Relaxed structures: CrZrTaC3

Superlattices of CrZrTaC3 and CrHfTaC3 were built with (010) interfaces. Each has n planes of Zr and then n of Hf, and n was varied. Indices refer to the conventional cell of the ordered crystal (Imm2). Each stands free: its atoms and lattice relaxed, so the two kinds of layer share one in-plane lattice. The two pure crystals are given unstrained, in the same structure.

CrZrTaC3 (Imm2), spin-polarized, relaxed in PBEsol (VASP):
{"group": "Imm2", "cell": {"a": 3.145, "b": 4.474, "c": 9.246}, "sites": [["C", "2b", 0, 0.5, 0.0076], ["C", "2b", 0, 0.5, 0.338], ["C", "2b", 0, 0.5, 0.6544], ["Cr", "2a", 0, 0, 0.9971], ["Ta", "2a", 0, 0, 0.6688], ["Zr", "2a", 0, 0, 0.334]]}

CrHfTaC3 (Imm2), spin-polarized, relaxed in PBEsol (VASP):
{"group": "Imm2", "cell": {"a": 3.131, "b": 4.446, "c": 9.204}, "sites": [["C", "2b", 0, 0.5, 0.0053], ["C", "2b", 0, 0.5, 0.3385], ["C", "2b", 0, 0.5, 0.6568], ["Cr", "2a", 0, 0, 0.9971], ["Hf", "2a", 0, 0, 0.3339], ["Ta", "2a", 0, 0, 0.6683]]}
